Relaxed structures: NaAlSi

Films of NaAlSi with (100) faces were cut to different thicknesses. Each has the bulk's composition, and bare surfaces. The in-plane lattice was held at the bulk's, and all atoms relaxed.

The (100) surface of NaAlSi (P4/nmm), 4.1 Å film, relaxed in PBEsol (VASP):
6
Lattice="4.1029 0 0 0 7.297 0 0 0 15.0548" pbc="T T F"
Na 2.051 4.525 6.399
Al 0 0.319 6.723
Si 2.051 1.635 6.664
Al 2.051 6.978 8.332
Si 0 5.662 8.39
Na 0 2.772 8.656

The (100) surface of NaAlSi (P4/nmm), 8.2 Å film, relaxed in PBEsol (VASP):
12
Lattice="4.1029 0 0 0 7.297 0 0 0 19.1645" pbc="T T F"
Si 2.051 1.605 6.518
Na 2.051 4.651 6.491
Al 0 0.303 6.656
Si 0 5.786 8.466
Al 2.051 0.035 8.563
Na 0 2.707 8.648
Na 2.051 4.59 10.517
Al 0 7.262 10.601
Si 2.051 1.511 10.699
Al 2.051 6.994 12.508
Si 0 5.692 12.646
Na 0 2.646 12.673

The (100) surface of NaAlSi (P4/nmm), 12.3 Å film, relaxed in PBEsol (VASP):
18
Lattice="4.1029 0 0 0 7.297 0 0 0 23.2742" pbc="T T F"
Si 2.051 1.587 6.54
Na 2.051 4.658 6.489
Al 0 0.276 6.685
Si 0 5.779 8.501
Al 2.051 0.039 8.583
Na 0 2.732 8.632
Al 0 0.027 10.6
Na 2.051 4.664 10.574
Si 2.051 1.547 10.662
Si 0 5.75 12.612
Na 0 2.633 12.7
Al 2.051 7.27 12.674
Na 2.051 4.565 14.642
Al 0 7.258 14.691
Si 2.051 1.518 14.774
Al 2.051 7.02 16.59
Si 0 5.71 16.734
Na 0 2.639 16.785

The (100) surface of NaAlSi (P4/nmm), 16.4 Å film, relaxed in PBEsol (VASP):
24
Lattice="4.1029 0 0 0 7.297 0 0 0 27.3839" pbc="T T F"
Si 2.051 1.573 6.549
Na 2.051 4.656 6.483
Al 0 0.255 6.69
Si 0 5.773 8.52
Al 2.051 0.041 8.596
Na 0 2.726 8.631
Al 0 0.02 10.63
Na 2.051 4.666 10.594
Si 2.051 1.544 10.673
Si 0 5.754 12.644
Na 0 2.661 12.69
Al 2.051 7.279 12.693
Al 0 0.018 14.691
Si 2.051 1.543 14.74
Na 2.051 4.636 14.694
Si 0 5.753 16.711
Na 0 2.631 16.79
Al 2.051 7.277 16.754
Na 2.051 4.571 18.753
Al 0 7.256 18.788
Si 2.051 1.524 18.864
Al 2.051 7.042 20.694
Si 0 5.724 20.835
Na 0 2.641 20.9
